Monoclinic CuSn2Sb3 from first principles

This crystal was derived from AuSn2Sb3 (Cc) by rearranging the Sn and Au atoms into a pattern of space group Cm, then replacing Au by Cu.

How was it computed?
The geometry is from PBEsol (VASP, 500 eV cutoff) under symmetry constraints. Values from the machine-learned potential MACE-MPA-0 follow a separate relaxation.

Computing times, on virtual CPUs of a shared Intel Xeon server
Method | k-points | One run
PBEsol (VASP) | 5×5×5 | 4.5 min on 4 CPUs
MACE-MPA-0 | n/a | under 1 s on 1 CPU
One run is the wall time to compute the 12-atom cell from scratch, at fixed geometry with those k-points, plus any analysis of its bands, orbitals and charges, which differs between methods.

The density of states is a broadened average over interpolated bands, and can be 20% or more from the value at the Fermi level itself.

What does the calculation predict?
Method | Formation energy (eV/atom) | Volume per atom (Å³) | Bulk modulus (GPa) | Density of states within 0.4 eV of E_F (states/eV per atom)
PBEsol | 0.072 | 31.02 | n/a | 0.23
MACE-MPA-0 | 0.050 | 32.03 | 43 | n/a

It has no band gap in PBEsol.

What is known of its stability?
At 0 K, MACE-MPA-0 finds no imaginary vibration at the zone centre. In PBEsol it is unstable against its elements.

Where are the atoms?
data_CuSn2Sb3
_symmetry_space_group_name_H-M 'Cm'
_symmetry_Int_Tables_number 8
_cell_length_a 7.699
_cell_length_b 13.346
_cell_length_c 7.691
_cell_angle_alpha 90
_cell_angle_beta 109.57
_cell_angle_gamma 90
loop_
_atom_site_label
_atom_site_fract_x
_atom_site_fract_y
_atom_site_fract_z
Sn1 0.2312 0 0.4557
Sn2 0.7587 0 0.0064
Sn3 0.241 0.1722 0.007
Cu1 0.237 0.3332 0.4676
Sb1 0.3502 0.3329 0.8188
Sb2 0.3952 0.1822 0.3965
Sb3 0.8458 0 0.3945
Sb4 0.3632 0 0.8543